Relaxed structures: Y5Si3

In Y5Si3, one Y atom in 20 (8-fold site) was replaced by Zr, La or Hf. All runs used one cell of 32 atoms, in which the atoms and the lattice relaxed.

Y5Si3 (P63/mcm), relaxed in r2SCAN+SOC:
{"group": "P6_3/mcm", "cell": {"a": 8.455, "c": 6.4}, "sites": [["Si", "6g", 0, 0.3938, 0.75], ["Y", "4d", "1/3", "2/3", 0], ["Y", "6g", 0, 0.2435, 0.25]]}

Zr substituting for Y (8-fold site) in Y5Si3 (P63/mcm), 1 in 20, relaxed in r2SCAN:
{"group": "P312", "cell": {"a": 8.431, "c": 12.699}, "sites": [["Si", "6l", 0.0057, 0.3979, 0.8824], ["Si", "6l", 0.3945, 0.0005, 0.3738], ["Y", "1d", "1/3", "2/3", 0.5], ["Y", "1e", "2/3", "1/3", 0], ["Y", "1f", "2/3", "1/3", 0.5], ["Y", "2h", "1/3", "2/3", 0.2468], ["Y", "2i", "2/3", "1/3", 0.2473], ["Y", "6l", 0.0006, 0.2436, 0.6257], ["Y", "6l", 0.0014, 0.2459, 0.1226], ["Zr", "1c", "1/3", "2/3", 0]]}

Zr substituting for Y (8-fold site) in Y5Si3 (P63/mcm), 1 in 20, relaxed in PBEsol:
{"group": "P312", "cell": {"a": 8.35, "c": 12.482}, "sites": [["Si", "6l", 0.0064, 0.3997, 0.883], ["Si", "6l", 0.3953, 0.0005, 0.374], ["Y", "1d", "1/3", "2/3", 0.5], ["Y", "1e", "2/3", "1/3", 0], ["Y", "1f", "2/3", "1/3", 0.5], ["Y", "2h", "1/3", "2/3", 0.2474], ["Y", "2i", "2/3", "1/3", 0.2474], ["Y", "6l", 0.0006, 0.2437, 0.6255], ["Y", "6l", 0.0007, 0.2451, 0.1231], ["Zr", "1c", "1/3", "2/3", 0]]}

Zr substituting for Y (8-fold site) in Y5Si3 (P63/mcm), 1 in 20, relaxed in r2SCAN+SOC:
{"group": "P312", "cell": {"a": 8.43, "c": 12.7}, "sites": [["Si", "6l", 0.0057, 0.398, 0.8824], ["Si", "6l", 0.3946, 0.0005, 0.3738], ["Y", "1d", "1/3", "2/3", 0.5], ["Y", "1e", "2/3", "1/3", 0], ["Y", "1f", "2/3", "1/3", 0.5], ["Y", "2h", "1/3", "2/3", 0.2468], ["Y", "2i", "2/3", "1/3", 0.2473], ["Y", "6l", 0.0006, 0.2435, 0.6257], ["Y", "6l", 0.0015, 0.2458, 0.1226], ["Zr", "1c", "1/3", "2/3", 0]]}

La substituting for Y (8-fold site) in Y5Si3 (P63/mcm), 1 in 20, relaxed in r2SCAN:
{"group": "P312", "cell": {"a": 8.482, "c": 12.871}, "sites": [["La", "1c", "1/3", "2/3", 0], ["Si", "6l", 0.0006, 0.3938, 0.3759], ["Si", "6l", 0.3953, 0.0057, 0.8687], ["Y", "1d", "1/3", "2/3", 0.5], ["Y", "1e", "2/3", "1/3", 0], ["Y", "1f", "2/3", "1/3", 0.5], ["Y", "2h", "1/3", "2/3", 0.2511], ["Y", "2i", "2/3", "1/3", 0.2519], ["Y", "6l", 0.2434, 0.0005, 0.1272], ["Y", "6l", 0.2443, 0.0007, 0.6245]]}

La substituting for Y (8-fold site) in Y5Si3 (P63/mcm), 1 in 20, relaxed in PBEsol:
{"group": "P312", "cell": {"a": 8.4, "c": 12.63}, "sites": [["La", "1c", "1/3", "2/3", 0], ["Si", "6l", 0.0006, 0.3949, 0.3757], ["Si", "6l", 0.396, 0.0058, 0.8687], ["Y", "1d", "1/3", "2/3", 0.5], ["Y", "1e", "2/3", "1/3", 0], ["Y", "1f", "2/3", "1/3", 0.5], ["Y", "2h", "1/3", "2/3", 0.2506], ["Y", "2i", "2/3", "1/3", 0.252], ["Y", "6l", 0.2437, 0.0001, 0.1269], ["Y", "6l", 0.2443, 0.0006, 0.6247]]}

La substituting for Y (8-fold site) in Y5Si3 (P63/mcm), 1 in 20, relaxed in r2SCAN+SOC:
{"group": "P312", "cell": {"a": 8.481, "c": 12.872}, "sites": [["La", "1c", "1/3", "2/3", 0], ["Si", "6l", 0.0006, 0.3939, 0.3759], ["Si", "6l", 0.3953, 0.0057, 0.8688], ["Y", "1d", "1/3", "2/3", 0.5], ["Y", "1e", "2/3", "1/3", 0], ["Y", "1f", "2/3", "1/3", 0.5], ["Y", "2h", "1/3", "2/3", 0.2511], ["Y", "2i", "2/3", "1/3", 0.2519], ["Y", "6l", 0.2433, 0.0005, 0.1272], ["Y", "6l", 0.2443, 0.0007, 0.6245]]}

Hf substituting for Y (8-fold site) in Y5Si3 (P63/mcm), 1 in 20, relaxed in r2SCAN:
{"group": "P312", "cell": {"a": 8.423, "c": 12.686}, "sites": [["Hf", "1c", "1/3", "2/3", 0], ["Si", "6l", 0.0078, 0.3997, 0.8842], ["Si", "6l", 0.3945, 0.0007, 0.3736], ["Y", "1d", "1/3", "2/3", 0.5], ["Y", "1e", "2/3", "1/3", 0], ["Y", "1f", "2/3", "1/3", 0.5], ["Y", "2h", "1/3", "2/3", 0.2466], ["Y", "2i", "2/3", "1/3", 0.2469], ["Y", "6l", 0.0008, 0.2437, 0.6257], ["Y", "6l", 0.0009, 0.2455, 0.1224]]}

Hf substituting for Y (8-fold site) in Y5Si3 (P63/mcm), 1 in 20, relaxed in PBEsol:
{"group": "P312", "cell": {"a": 8.342, "c": 12.473}, "sites": [["Hf", "1c", "1/3", "2/3", 0], ["Si", "6l", 0.008, 0.4011, 0.8845], ["Si", "6l", 0.3954, 0.0006, 0.3739], ["Y", "1d", "1/3", "2/3", 0.5], ["Y", "1e", "2/3", "1/3", 0], ["Y", "1f", "2/3", "1/3", 0.5], ["Y", "2h", "1/3", "2/3", 0.2472], ["Y", "2i", "2/3", "1/3", 0.2471], ["Y", "6l", 0.0002, 0.2446, 0.123], ["Y", "6l", 0.0007, 0.2437, 0.6254]]}

Hf substituting for Y (8-fold site) in Y5Si3 (P63/mcm), 1 in 20, relaxed in r2SCAN+SOC:
{"group": "P312", "cell": {"a": 8.421, "c": 12.687}, "sites": [["Hf", "1c", "1/3", "2/3", 0], ["Si", "6l", 0.0078, 0.3999, 0.8843], ["Si", "6l", 0.3947, 0.0007, 0.3736], ["Y", "1d", "1/3", "2/3", 0.5], ["Y", "1e", "2/3", "1/3", 0], ["Y", "1f", "2/3", "1/3", 0.5], ["Y", "2h", "1/3", "2/3", 0.2466], ["Y", "2i", "2/3", "1/3", 0.2469], ["Y", "6l", 0.0008, 0.2436, 0.6257], ["Y", "6l", 0.0009, 0.2454, 0.1224]]}
